Relaxed structures: AlCl3

One point defect at a time was put into strained AlCl3: Cl vacancy (site 1 of 2); O interstitial. The perfect cell has 32 atoms. Its lattice was held, and the atoms relaxed.

A neutral Cl vacancy (site 1 of 2) in AlCl3 (C2/m), under -1.5% of biaxial strain in the (001) plane, 32-atom cell, spin-polarized, relaxed in PBE+D3(BJ) (VASP):
31
Lattice="-6.7954 -1.6483 -5.8953 -1.9662 6.7103 5.8953 7.8154 3.4137 -5.8845" pbc="T T T"
Cl -3.045 0.751 -7.278
Cl -0.485 2.685 -7.243
Cl 2.414 4.178 -7.219
Cl -0.33 5.973 -7.226
Al -2.398 2.522 -5.939
Al 3.442 2.58 -5.888
Al 0.516 4.27 -5.888
Cl -4.343 2.596 -4.656
Cl -4.276 -0.884 -4.571
Cl -1.42 4.149 -4.6
Cl -1.355 7.769 -4.554
Cl -1.485 0.879 -4.548
Cl 1.555 2.692 -4.535
Cl 4.48 4.143 -4.538
Cl 1.351 5.951 -4.538
Cl 0.205 4.448 -1.382
Cl 3.296 5.704 -1.409
Cl 0.455 0.787 -1.346
Cl -2.396 2.58 -1.298
Cl -5.329 4.275 -1.298
Cl 0.602 7.632 -1.347
Cl 3.374 9.408 -1.331
Al -1.452 0.877 -0.009
Al -7.277 4.243 -0.009
Al 1.416 5.893 -0.043
Al -1.604 4.266 0.107
Al -4.265 5.803 0.107
Cl -0.597 2.565 1.324
Cl -0.463 5.863 1.348
Cl 2.337 7.552 1.295
Cl -3.392 4.242 1.596

A neutral O interstitial in AlCl3 (C2/m), under -1.5% of biaxial strain in the (001) plane, 32-atom cell, relaxed in PBE+D3(BJ) (VASP):
33
Lattice="-6.7954 -1.6483 -5.8953 -1.9662 6.7103 5.8953 7.8154 3.4137 -5.8845" pbc="T T T"
Cl -0.406 5.937 -7.391
Cl 2.406 4.162 -7.284
Cl -3.294 0.901 -7.208
Cl -0.547 2.669 -7.231
Al 0.489 4.332 -5.976
Al -2.405 2.562 -5.855
Al 3.415 2.608 -5.886
O 1.048 5.94 -5.163
Cl 1.524 2.809 -4.559
Cl -1.382 4.194 -4.579
Cl 4.51 4.155 -4.57
Cl -1.36 7.683 -4.598
Cl -1.571 0.862 -4.546
Cl -4.29 2.689 -4.508
Cl 1.899 5.921 -3.679
Cl 0.439 0.727 -1.385
Cl -5.385 4.305 -1.394
Cl -2.296 2.527 -1.347
Cl 0.444 4.313 -1.258
Cl -2.48 5.806 -1.337
Cl 3.332 5.868 -1.27
Cl 3.336 9.365 -1.345
Cl 0.529 7.614 -1.236
Al -7.311 4.134 -0.1
Al -1.432 0.82 -0.03
Al -1.452 4.202 0.02
Al -4.384 5.884 -0.025
Al 1.428 5.934 0.09
Cl -0.577 2.495 1.331
Cl -3.328 4.313 1.327
Cl -6.275 5.686 1.294
Cl -0.452 5.801 1.396
Cl 2.286 7.633 1.391
